Computed properties of Ca2LaLuCu2Se6 (Pm)

This crystal was modelled from CaScCuSe3 (P21/m) by making a 1 + 1 superlattice of Sc and La (010) planes (on the ordered crystal's own axes), then replacing Sc by Lu.

How was it computed?
VASP relaxed the cell in HSE06, with PBE PAW potentials (Ca_sv, Cu, Se, La, Lu), a 500 eV cutoff, Gaussian smearing of 0.02 eV, 25% exact exchange screened at 0.2 1/Å, and energies, forces and stresses corrected to twice the k-points along each axis by r2SCAN's change. A copy was also relaxed with r2SCAN (VASP).

Computing times, on virtual CPUs of a shared Intel Xeon server
Method | k-points | One run
HSE06 (VASP) | 4×2×2 | 10 min on 16 CPUs
r2SCAN (VASP) | 7×3×3 | 10 min on 8 CPUs
MVS (VASP) | 7×3×3 | 9.9 min on 4 CPUs
revPBE0 (VASP) | 4×2×2 | 6 min on 16 CPUs
One run is the wall time to compute the 12-atom cell from scratch, at fixed geometry with those k-points, plus any analysis of its bands, orbitals and charges, which differs between methods. Semilocal runs correct the energies, forces and stresses of HSE06 (VASP) for a coarse k-mesh, and a single run's time leaves them out.

The HSE06 k-mesh is coarse, which can put its gap about 0.05 eV off.

What does the calculation predict?
Property | HSE06 | r2SCAN
Band gap (eV) | 1.42 | 0.78
Formation energy (eV/atom) | −1.701 | −1.714
Volume per atom (Å³) | 24.85 | 24.72

In HSE06 the gap is direct; the valence edge is mainly Se p and Cu d. revPBE0 typically makes a semiconductor's gap 0.6 eV too wide. The hybrid revPBE0 in the program VASP disagrees on the band gap, giving 2.16 eV.

What is known of its stability?
At 0 K, the machine-learned potential SevenNet-l3i5 finds no imaginary vibration in a supercell of 24 atoms.

Where are the atoms?
The crystal is monoclinic (Pm). Its primitive cell in extended XYZ format, in Å:
12
Lattice="0 0 -4.038 1.8311 -8.2096 0 -8.9612 -0.1474 0" pbc="T T T"
Ca -5.301 -6.848 -1.009
Ca -1.785 -1.513 -3.028
La -6.801 -2.853 -1.009
Lu -0.337 -5.578 -3.028
Cu -2.077 -7.558 -1.009
Cu -5.041 -0.696 -3.028
Se 0.402 -7.409 -1.009
Se -7.549 -0.826 -3.028
Se -0.74 -3.605 -1.009
Se -6.506 -5.003 -3.028
Se -4.047 -1.865 -1.009
Se -3.001 -6.388 -3.028